Crystal record: KLiCrO4 (I-4)

The starting structure is a calculated one from the Alexandria database (agm005050454).

The geometry is from HSE06 (VASP, 520 eV cutoff) under symmetry constraints. Single-point runs followed with r2SCAN+rVV10 (VASP). Values from r2SCAN (VASP) and the machine-learned potential PET-MAD-S 1.6 follow a separate relaxation.

Computing times, on virtual CPUs of a shared Intel Xeon server
Method | k-points | One run
HSE06 (VASP) | 3×3×3 | 6.4 min on 2 CPUs
r2SCAN (VASP) | 7×7×7 | 4.2 min on 1 CPU
r2SCAN+rVV10 (VASP) | 7×7×7 | 7.3 min on 1 CPU
MGGAC (VASP) | 7×7×7 | 3.8 min on 1 CPU
HSE03 (VASP) | 3×3×3 | 4.4 min on 2 CPUs
PET-MAD-S 1.6 | n/a | under 1 s on 1 CPU
One run is the wall time to compute the 7-atom cell from scratch, at fixed geometry with those k-points, plus any analysis of its bands, orbitals and charges, which differs between methods. Semilocal runs correct the energies, forces and stresses of HSE06 (VASP) and HSE03 (VASP) for a coarse k-mesh, and a single run's time leaves them out.

The properties listed below are for a state with no moment on Cr. The HSE06 k-mesh is coarse, which can put its gap about 0.05 eV off.

{"space_group": "I-4 (No. 82)", "abc_angstrom": [5.557, 5.557, 8.014], "angles": [90, 90, 90], "sites": [["Li", "2b", 0, 0, 0.5], ["O", "8g", 0.4041, 0.2208, 0.1338], ["K", "2a", 0, 0, 0], ["Cr", "2d", 0.5, 0, 0.25]]}

K has 4 O at 2.77 Å; Li has 4 O at 1.96 Å; Cr has 4 O at 1.63 Å.

Band gap (eV): HSE06 gives 4.60, r2SCAN gives 3.15, r2SCAN+rVV10 gives 3.34
Formation energy (eV/atom): HSE06 gives −1.859, r2SCAN gives −2.069
Volume per atom (Å³): HSE06 gives 17.68, r2SCAN gives 17.46, PET-MAD-S 1.6 gives 17.23
Harmonic-mean electron mass (m_e): HSE06 gives 3.961, r2SCAN+rVV10 gives 4.270
Harmonic-mean hole mass (m_e): HSE06 gives 5.55

In HSE06 the valence edge is mainly O p.

At 0 K, PET-MAD-S 1.6 finds it unstable against strain.